Crystal record: CuAgCl2 (P-4m2)

This crystal was modelled from CuI (F-43m) by replacing 50% of the Cu by Ag in an ordered pattern, then replacing I by Cl.

Method
VASP relaxed the cell in PBEsol, with PBE PAW potentials (Cl, Cu, Ag), a 500 eV cutoff, Gaussian smearing of 0.02 eV. That geometry also served for G0W0@PBE (VASP). A copy was also relaxed with the machine-learned potential SevenNet-0+D3(BJ) and MS2 (GPAW).

Computing times, on virtual CPUs of a shared server
Method | k-points | One run
PBEsol (VASP) | 8×8×5 | not given
MS2 (GPAW) | 8×8×5 | 2.6 min on 2 CPUs
PBE0 (PySCF) | 4×4×3 | not given
G0W0@PBE (VASP) | 4×4×3 | not given
SevenNet-0+D3(BJ) | n/a | under 1 s on 1 CPU
One run is the wall time to compute the 4-atom cell from scratch, at fixed geometry with those k-points, plus any analysis of its bands, orbitals and charges, which differs between methods.

The G0W0@PBE gap is rough, as its k-mesh is coarse.

Properties
Property | Method and value
Band gap (eV) | PBEsol gives 0.29, G0W0@PBE gives 1.31, MS2 gives 0.39
Formation energy (eV/atom) | PBEsol gives −0.404, SevenNet-0+D3(BJ) gives −0.462, MS2 gives −0.311
Volume per atom (Å³) | PBEsol gives 21.58, SevenNet-0+D3(BJ) gives 22.14, MS2 gives 22.62
Bulk modulus (GPa) | PBEsol gives 47
Harmonic-mean electron mass (m_e) | MS2 gives 0.222
Harmonic-mean hole mass (m_e) | MS2 gives 0.86
Shear modulus (GPa) | PBEsol gives 5

The PBEsol gap is so narrow that the bands may be crossed or inverted. The tight-binding model GFN1-xTB disagrees on the harmonic-mean electron mass, giving 0.685 m_e. The hybrid PBE0 in the program PySCF disagrees on the band gap, giving 2.10 eV.

Stability
At 0 K, PBEsol finds no imaginary vibration at the zone centre, though local-orbital PBEsol in the program SIESTA finds a vibration that is very soft or unstable.

Structure
The crystal is tetragonal, P-4m2 (No. 115), with a = 3.800 Å, c = 5.978 Å. Its sites are Ag 1c (1/2, 1/2, 1/2); Cu 1a (0, 0, 0); Cl 2g (0, 1/2, 0.215). Cu has 4 Cl at 2.29 Å; Ag has 4 Cl at 2.55 Å.